Relaxed structures: VCo3Se4

The amount of As in VCo3Se4 was varied, by putting it in place of one Se atom in cells of 32, 16 and 8 atoms. In each cell the atoms and the lattice relaxed.

VCo3Se4 (P-43m), relaxed in PBEsol (VASP):
{"group": "P-43m", "cell": {"a": 5.234}, "sites": [["Co", "3c", 0, 0.5, 0.5], ["Se", "4e", 0.2403, 0.2403, 0.2403], ["V", "1b", 0.5, 0.5, 0.5]]}

VCo3Se4 (P-43m), relaxed in BEEF-vdW (VASP):
{"group": "P-43m", "cell": {"a": 5.375}, "sites": [["Co", "3c", 0, 0.5, 0.5], ["Se", "4e", 0.2444, 0.2444, 0.2444], ["V", "1b", 0.5, 0.5, 0.5]]}

VCo3Se4 (P-43m), relaxed in HSE06 (VASP):
{"group": "P-43m", "cell": {"a": 5.303}, "sites": [["Co", "3c", 0, 0.5, 0.5], ["Se", "4e", 0.2485, 0.2485, 0.2485], ["V", "1b", 0.5, 0.5, 0.5]]}

As substituting for Se in VCo3Se4 (P-43m), 12.5% As, relaxed in r2SCAN (VASP):
{"group": "R3m", "cell": {"a": 7.453, "c": 18.473}, "sites": [["As", "3a", 0, 0, 0.1212], ["Co", "9b", 0.0002, 0.5001, 0.0005], ["Co", "9b", 0.1669, 0.3339, 0.8339], ["Se", "3a", 0, 0, 0.6216], ["Se", "9b", 0.0092, 0.5046, 0.1259], ["Se", "9b", 0.0105, 0.5052, 0.6257], ["V", "3a", 0, 0, 0.2505], ["V", "3a", 0, 0, 0.749]]}

As substituting for Se in VCo3Se4 (P-43m), 12.5% As, relaxed in PBEsol (VASP):
{"group": "R3m", "cell": {"a": 7.349, "c": 18.284}, "sites": [["As", "3a", 0, 0, 0.1187], ["Co", "9b", 0.0003, 0.5002, 0.5008], ["Co", "9b", 0.0005, 0.5002, 0.0005], ["Se", "3a", 0, 0, 0.6199], ["Se", "9b", 0.0147, 0.5073, 0.1263], ["Se", "9b", 0.0157, 0.5079, 0.6265], ["V", "3a", 0, 0, 0.2503], ["V", "3a", 0, 0, 0.7489]]}

As substituting for Se in VCo3Se4 (P-43m), 12.5% As, relaxed in BEEF-vdW (VASP):
{"group": "R3m", "cell": {"a": 7.555, "c": 18.762}, "sites": [["As", "3a", 0, 0, 0.879], ["Co", "9b", 0.0006, 0.5003, 0.4993], ["Co", "9b", 0.167, 0.3339, 0.3329], ["Se", "3a", 0, 0, 0.3778], ["Se", "9b", 0.171, 0.3419, 0.2076], ["Se", "9b", 0.1716, 0.3433, 0.7078], ["V", "3a", 0, 0, 0.2509], ["V", "3a", 0, 0, 0.7495]]}

As substituting for Se in VCo3Se4 (P-43m), 25% As, relaxed in r2SCAN (VASP):
{"group": "R3m", "cell": {"a": 7.418, "c": 9.283}, "sites": [["As", "3a", 0, 0, 0.2415], ["Co", "9b", 0.0006, 0.5003, 0.0017], ["Se", "9b", 0.1722, 0.3443, 0.5848], ["V", "3a", 0, 0, 0.499]]}

As substituting for Se in VCo3Se4 (P-43m), 25% As, relaxed in PBEsol (VASP):
{"group": "R3m", "cell": {"a": 7.303, "c": 9.19}, "sites": [["As", "3a", 0, 0, 0.2361], ["Co", "9b", 0.1668, 0.3335, 0.3357], ["Se", "9b", 0.1751, 0.3501, 0.5862], ["V", "3a", 0, 0, 0.4982]]}

As substituting for Se in VCo3Se4 (P-43m), 25% As, relaxed in BEEF-vdW (VASP):
{"group": "R3m", "cell": {"a": 7.511, "c": 9.427}, "sites": [["As", "3a", 0, 0, 0.241], ["Co", "9b", 0.0007, 0.5003, 0.002], ["Se", "9b", 0.1721, 0.3442, 0.5846], ["V", "3a", 0, 0, 0.4989]]}

As substituting for Se in VCo3Se4 (P-43m), 25% As, relaxed in HSE06 (VASP):
{"group": "R3m", "cell": {"a": 7.398, "c": 9.279}, "sites": [["As", "3a", 0, 0, 0.2422], ["Co", "9b", 0.0039, 0.5019, 0.0019], ["Se", "9b", 0.1704, 0.3408, 0.5843], ["V", "3a", 0, 0, 0.4991]]}
